Relaxed structures: Rh5Pt2

Films of Rh5Pt2 were cut with (001) or (101) faces. Each has the bulk's composition, and bare surfaces. Indices refer to the conventional cell of the ordered crystal (I4/mmm). On the cubic axes of the simpler crystal in which Rh and Pt aren't told apart, (001) is of the type {100} and (101) is of the type {771}. The in-plane lattice was held at the bulk's, and all atoms relaxed.

The (001) surface of Rh5Pt2 (I4/mmm), 13.4 Å film, relaxed in r2SCAN:
7
Lattice="2.7099 0 0 0 2.7099 0 0 0 24.3659" pbc="T T F"
Pt 0 0 6.527
Rh 1.355 1.355 8.436
Rh 0 0 10.286
Rh 1.355 1.355 12.183
Rh 0 0 14.08
Rh 1.355 1.355 15.93
Pt 0 0 17.839

The (001) surface of Rh5Pt2 (I4/mmm), 13.4 Å film, relaxed in PBEsol:
7
Lattice="2.696 0 0 0 2.696 0 0 0 24.3659" pbc="T T F"
Pt 0 0 6.559
Rh 1.348 1.348 8.453
Rh 0 0 10.298
Rh 1.348 1.348 12.183
Rh 0 0 14.068
Rh 1.348 1.348 15.913
Pt 0 0 17.807

The (101) surface of Rh5Pt2 (I4/mmm), 8.0 Å film, relaxed in r2SCAN:
21
Lattice="13.6461 0.0013 0 -0.2693 2.6965 0 0 0 20.6712" pbc="T T F"
Rh 11.793 1.178 6.706
Pt 8.027 0.802 6.913
Rh 3.959 0.395 7.367
Rh 0.265 0.026 7.74
Rh 9.888 2.349 8.042
Pt 5.946 1.956 8.23
Rh 2.104 1.572 8.775
Rh 11.991 1.198 9.238
Pt 8.236 0.823 9.603
Rh 4.3 0.43 9.889
Rh 0.539 0.054 10.336
Rh 10.155 2.376 10.782
Pt 6.219 1.983 11.068
Rh 2.464 1.608 11.434
Rh 12.351 1.234 11.896
Pt 8.509 0.85 12.441
Rh 4.567 0.456 12.629
Rh 0.813 0.081 12.932
Rh 10.496 2.41 13.304
Pt 6.428 2.004 13.759
Rh 2.662 1.628 13.965

The (101) surface of Rh5Pt2 (I4/mmm), 8.0 Å film, relaxed in PBEsol:
21
Lattice="13.5633 0.0001 0 -0.268 2.6826 0 0 0 20.6712" pbc="T T F"
Rh 11.721 1.171 6.712
Pt 7.98 0.797 6.926
Rh 3.941 0.394 7.377
Rh 0.258 0.026 7.746
Rh 9.828 2.336 8.055
Pt 5.912 1.945 8.248
Rh 2.099 1.564 8.786
Rh 11.927 1.191 9.245
Pt 8.181 0.817 9.603
Rh 4.278 0.427 9.905
Rh 0.536 0.054 10.336
Rh 10.089 2.362 10.766
Pt 6.186 1.973 11.068
Rh 2.44 1.598 11.426
Rh 12.268 1.225 11.886
Pt 8.455 0.845 12.423
Rh 4.539 0.453 12.616
Rh 0.814 0.081 12.925
Rh 10.427 2.396 13.294
Pt 6.387 1.993 13.745
Rh 2.646 1.619 13.959
